Relaxed structures: Ca2BiTaO6

In Ca2BiTaO6, every Ca atom was replaced by Sr, Sn or Ba. Each began in the structure of Ca2BiTaO6, and the atoms and the lattice relaxed within its symmetry.

Ba2BiTaO6 (I4/m), relaxed in LDA (doubtful):
{"group": "I4/m", "cell": {"a": 5.928, "c": 8.585}, "sites": [["Ba", "4d", 0, 0.5, 0.25], ["Bi", "2b", 0, 0, 0.5], ["O", "4e", 0, 0, 0.2306], ["O", "8h", 0.1741, 0.7156, 0], ["Ta", "2a", 0, 0, 0]]}

Sr2BiTaO6 (I4/m), held on the lattice of Ca2BiTaO6, relaxed in LDA:
{"group": "I4/m", "cell": {"a": 5.696, "c": 8.341}, "sites": [["Bi", "2b", 0, 0, 0.5], ["O", "4e", 0, 0, 0.2334], ["O", "8h", 0.1492, 0.6905, 0], ["Sr", "4d", 0, 0.5, 0.25], ["Ta", "2a", 0, 0, 0]]}
